Relaxed structures: Cu2SnS3

A uniaxial stress strained Cu2SnS3 along [010]. Positive strain is tensile. The atoms and the rest of the lattice relaxed, so that the only stress is the imposed one.

Cu2SnS3 (Cc), -0.8% uniaxial strain along [010], relaxed in LDA:
{"group": "Cc", "cell": {"a": 6.549, "b": 11.205, "c": 6.571, "beta": 109.96}, "sites": [["Cu", "4a", 0.0115, 0.2519, 0.5135], ["Cu", "4a", 0.0205, 0.4185, 0.0129], ["S", "4a", 0.1104, 0.4155, 0.3745], ["S", "4a", 0.1487, 0.2639, 0.8751], ["S", "4a", 0.1553, 0.0936, 0.3993], ["Sn", "4a", 0.0009, 0.093, 0.9956]]}

Cu2SnS3 (Cc), -1.6% uniaxial strain along [010], relaxed in LDA:
{"group": "Cc", "cell": {"a": 6.57, "b": 11.115, "c": 6.595, "beta": 110.22}, "sites": [["Cu", "4a", 0.011, 0.2519, 0.5142], ["Cu", "4a", 0.0201, 0.4184, 0.0135], ["S", "4a", 0.1108, 0.4154, 0.3739], ["S", "4a", 0.1491, 0.2639, 0.8747], ["S", "4a", 0.1558, 0.0938, 0.3989], ["Sn", "4a", 0.0005, 0.0929, 0.9959]]}

Cu2SnS3 (Cc), -2.4% uniaxial strain along [010], relaxed in LDA:
{"group": "Cc", "cell": {"a": 6.593, "b": 11.024, "c": 6.619, "beta": 110.49}, "sites": [["Cu", "4a", 0.0104, 0.2521, 0.5147], ["Cu", "4a", 0.0194, 0.4184, 0.0137], ["S", "4a", 0.1113, 0.4154, 0.373], ["S", "4a", 0.1494, 0.2639, 0.8742], ["S", "4a", 0.1564, 0.0941, 0.3988], ["Sn", "4a", 0.0004, 0.0929, 0.9966]]}

Cu2SnS3 (Cc), -2.4% uniaxial strain along [010], relaxed in r2SCAN:
{"group": "Cc", "cell": {"a": 6.706, "b": 11.225, "c": 6.733, "beta": 110.45}, "sites": [["Cu", "4a", 0.0105, 0.2526, 0.5148], ["Cu", "4a", 0.0197, 0.4185, 0.0135], ["S", "4a", 0.117, 0.4153, 0.375], ["S", "4a", 0.1473, 0.261, 0.8761], ["S", "4a", 0.1526, 0.0913, 0.3948], ["Sn", "4a", 0.0003, 0.0927, 0.9968]]}

Cu2SnS3 (Cc), -2.4% uniaxial strain along [010], other dimensions held, relaxed in LDA:
{"group": "Cc", "cell": {"a": 6.527, "b": 11.024, "c": 6.547, "beta": 109.69}, "sites": [["Cu", "4a", 0.0106, 0.2513, 0.5151], ["Cu", "4a", 0.0196, 0.4187, 0.0136], ["S", "4a", 0.1105, 0.4149, 0.3732], ["S", "4a", 0.1502, 0.2644, 0.8742], ["S", "4a", 0.1565, 0.0935, 0.3986], ["Sn", "4a", 0.4999, 0.4067, 0.4963]]}
